Crystal record: Mo2SSeTe2 (R3m)

The starting structure is that of MoSe2 (R3m), with 1/2 of the Se replaced by Te and 1/4 of the Se replaced by S in one ordered arrangement.

Method
The geometry is from r2SCAN+D3(BJ) (our DFT code, 500 eV cutoff) under symmetry constraints. Single-point runs followed with the hybrid HSE06+D3(BJ) (our DFT code) and the hybrid HSE03+SOC (our DFT code). Values from rVV10 (our DFT code) follow a separate relaxation.

Computing times, on virtual CPUs of a shared AMD EPYC server
Method | k-points | One run
r2SCAN+D3(BJ) (our DFT code) | 12×12×12 | 3.6 min on 1 CPU
r2SCAN+D3(BJ) (VASP) | 12×12×12 | not given
rVV10 (our DFT code) | 12×12×12 | 2.3 min on 1 CPU
r2SCAN (our DFT code) | 12×12×12 | 2.3 min on 1 CPU
HSE06+D3(BJ) (our DFT code) | 7×7×7 | 75 s on 6 CPUs
HSE03+SOC (our DFT code) | 7×7×7 | 3 min on 16 CPUs
One run is the wall time to compute the 6-atom cell from scratch, at fixed geometry with those k-points, plus any analysis of its bands, orbitals and charges, which differs between methods.

The formation energy's elemental references include the S8 molecule. HSE03 is the screened hybrid HSE with about the range that was first printed for it, which is shorter than HSE06's.

Structure
The crystal is trigonal (R3m). Its primitive cell in POSCAR format:
Mo2SSeTe2
1.0
-1.6925 2.9314 0
1.6925 2.9314 0
1.6925 -0.9771 -13.2602
S Se Mo Te
1 1 2 2
Direct
0.416 0.292 0.124
0.4163 0.7919 0.6244
0.6763 0.6618 0.0145
0.6688 0.1656 0.5032
0.2414 0.8793 0.3622
0.2485 0.3757 0.8728

Properties
Property | r2SCAN+D3(BJ) | HSE06+D3(BJ) | rVV10 | HSE03+SOC
Band gap (eV) | 0.54 | 0.87 | 0.40 | 0.70
Formation energy (eV/atom) | −0.561 | n/a | −0.441 | n/a
Volume per atom (Å³) | 21.93 | n/a | 22.86 | n/a
Harmonic-mean electron mass (m_e) | 0.865 | n/a | 0.952 | n/a
Harmonic-mean hole mass (m_e) | 1.06 | n/a | 1.13 | n/a

In r2SCAN+D3(BJ) the gap is indirect; the valence edge is mainly Mo d and S p; the conduction edge is mainly Mo d.